Orthorhombic Rb2VOF4 from first principles

The starting structure is that of K2TeOF4 (Cmcm), with Te replaced by V, and K replaced by Rb.

Method
VASP relaxed the atoms and the lattice in PBE+U, with PBE PAW potentials (O, F, V_pv, Rb_sv), a 520 eV cutoff, Gaussian smearing of 0.05 eV, U = 3.25 eV on V d and 4×4×4 k-points along the computed cell's own vectors. r2SCAN was run once at that geometry, with no U, from the same starting spins. The spins are collinear and spin–orbit coupling is left out, so no moment has an orbital part. An atom's moment is the part within a sphere round it, so the atoms' moments needn't add up to the cell's. In a test, such moments on V to Ni lay typically 0.2 to 0.4 μB from measured ordered moments. In a test, a search of spin orders like the one below ended with antiparallel spins for three in four known antiferromagnets, and with parallel ones for seven in eight ferromagnets.

Computing times, on virtual CPUs of a shared server
Method | k-points | Work | Runs | Total CPU time
PBE+U (VASP) | 4×4×4 | 1 cell of 16 atoms, relaxed | 3 | 1.7 h
r2SCAN (VASP) | 4×4×4 | 1 cell of 16 atoms, fixed geometry | 1 | 1.7 h
A total includes any relaxation, mostly from another method's geometry, and further runs for band edges, spin states, other properties or references, whose cells and meshes can differ.

The PBE+U formation energy is against the pure elements, each relaxed by the same method but with no U on V. It includes the fitted corrections of Wang et al. (2021) that the Materials Project uses: −0.687 eV for each O, −0.462 eV for each F and −1.700 eV for each V. In a test on known compounds, such values lay typically 0.05 eV per atom from measured enthalpies, and over 0.18 in one case of ten. It doesn't show whether the crystal is stable against other compounds.

Results
Net spin moment of the 16-atom cell: PBE+U gives 2.00 μB, r2SCAN gives 2.00 μB
Formation energy: PBE+U gives −3.001 eV/atom
Volume: PBE+U gives 19.22 Å³ per atom

In PBE+U the state given has parallel spins, and a gap at the computed k-points. Its spins started with sizes of 3 μB on V. The crystal was first relaxed from a start with parallel spins, and one other pattern of signs was then tried at that geometry. The first state is the one given. The other had antiparallel spins that cancel, and lay within 1 meV per atom of V of it, above or below. So small a difference leaves the true order open. The relaxation kept the symmetry of the atoms and their starting spins. Any distortions of under 0.02 Å were then averaged out.

Structure
The crystal is orthorhombic (Cmcm). Its 16-atom cell in fractional coordinates:
a, b, c = 7.978, 7.978, 6.778 Å; α, β, γ = 90°, 90°, 134.52°
O 0.7478 0.2522 0.75
O 0.2522 0.7478 0.25
F 0.1085 0.3232 0.5568
F 0.3232 0.1085 0.4432
F 0.1085 0.3232 0.9432
F 0.3232 0.1085 0.0568
F 0.8915 0.6768 0.0568
F 0.6768 0.8915 0.9432
F 0.6768 0.8915 0.5568
F 0.8915 0.6768 0.4432
V 0.1396 0.8604 0.25
V 0.8604 0.1396 0.75
Rb 0.4561 0.5439 0.25
Rb 0.5439 0.4561 0.75
Rb 0.7629 0.2371 0.25
Rb 0.2371 0.7629 0.75

Spin moments in μB, in the same order of atoms:
PBE+U: −0.10 −0.10 0.01 0.01 0.01 0.01 0.01 0.01 0.01 0.01 1.05 1.05 0.00 0.00 0.00 0.00
r2SCAN: −0.12 −0.12 0.01 0.01 0.01 0.01 0.01 0.01 0.01 0.01 1.03 1.03 0.00 0.00 0.00 0.00